Relaxed structures: Au2SnBi

Films of Au2SnBi with (11-20) faces were cut to different thicknesses. Each has the bulk's composition, and bare surfaces. The in-plane lattice was held at the bulk's, and all atoms relaxed.

The (11-20) surface of Au2SnBi (P-6m2), 4.5 Å film, relaxed in r2SCAN:
8
Lattice="5.6132 0 0 0 7.7765 0 0 0 15.2321" pbc="T T F"
Bi 2.807 6.115 6.168
Sn 0 1.688 6.482
Au 1.427 3.875 7.168
Au 4.186 3.875 7.168
Au 1.427 7.763 8.064
Au 4.186 7.763 8.064
Sn 0 5.576 8.75
Bi 2.807 2.227 9.065

The (11-20) surface of Au2SnBi (P-6m2), 4.5 Å film, relaxed in PBEsol:
8
Lattice="5.5472 0 0 0 7.7336 0 0 0 15.2321" pbc="T T F"
Bi 2.774 6.137 6.21
Sn 0 1.627 6.5
Au 1.406 3.851 7.08
Au 4.141 3.851 7.08
Au 1.406 7.718 8.152
Au 4.141 7.718 8.152
Sn 0 5.494 8.732
Bi 2.774 2.27 9.022

The (11-20) surface of Au2SnBi (P-6m2), 6.7 Å film, relaxed in r2SCAN:
12
Lattice="5.6132 0 0 0 7.7765 0 0 0 17.4641" pbc="T T F"
Bi 2.807 6.474 6.36
Sn 0 1.332 6.691
Au 1.382 3.955 6.677
Au 4.231 3.955 6.677
Bi 2.807 2.409 8.732
Sn 0 5.274 8.732
Au 1.41 7.66 8.732
Au 4.203 7.66 8.732
Sn 0 1.332 10.773
Au 1.382 3.955 10.787
Au 4.231 3.955 10.787
Bi 2.807 6.474 11.105

The (11-20) surface of Au2SnBi (P-6m2), 6.7 Å film, relaxed in PBEsol:
12
Lattice="5.5472 0 0 0 7.7336 0 0 0 17.4641" pbc="T T F"
Bi 2.774 6.45 6.38
Sn 0 1.33 6.698
Au 1.37 3.927 6.665
Au 4.177 3.927 6.665
Bi 2.774 2.416 8.732
Sn 0 5.223 8.732
Au 1.393 7.614 8.732
Au 4.154 7.614 8.732
Sn 0 1.33 10.766
Au 1.37 3.927 10.799
Au 4.177 3.927 10.799
Bi 2.774 6.45 11.084

The (11-20) surface of Au2SnBi (P-6m2), 8.9 Å film, relaxed in r2SCAN:
16
Lattice="5.6132 0 0 0 7.7765 0 0 0 19.6962" pbc="T T F"
Bi 2.807 6.475 6.323
Sn 0 1.517 6.632
Au 1.392 4.016 6.776
Au 4.221 4.016 6.776
Au 1.387 7.639 8.61
Au 4.226 7.639 8.61
Bi 2.807 2.402 8.739
Sn 0 5.178 8.918
Sn 0 1.29 10.778
Bi 2.807 6.29 10.958
Au 1.387 3.751 11.086
Au 4.226 3.751 11.086
Au 1.392 0.128 12.921
Au 4.221 0.128 12.921
Sn 0 5.405 13.064
Bi 2.807 2.587 13.373

The (11-20) surface of Au2SnBi (P-6m2), 8.9 Å film, relaxed in PBEsol:
16
Lattice="5.5472 0 0 0 7.7336 0 0 0 19.6962" pbc="T T F"
Bi 2.774 6.46 6.34
Sn 0 1.494 6.651
Au 1.378 3.994 6.766
Au 4.17 3.994 6.766
Au 1.375 7.593 8.625
Au 4.173 7.593 8.625
Bi 2.774 2.409 8.747
Sn 0 5.131 8.924
Sn 0 1.264 10.772
Bi 2.774 6.276 10.949
Au 1.375 3.726 11.071
Au 4.173 3.726 11.071
Au 1.378 0.127 12.93
Au 4.17 0.127 12.93
Sn 0 5.361 13.045
Bi 2.774 2.593 13.356
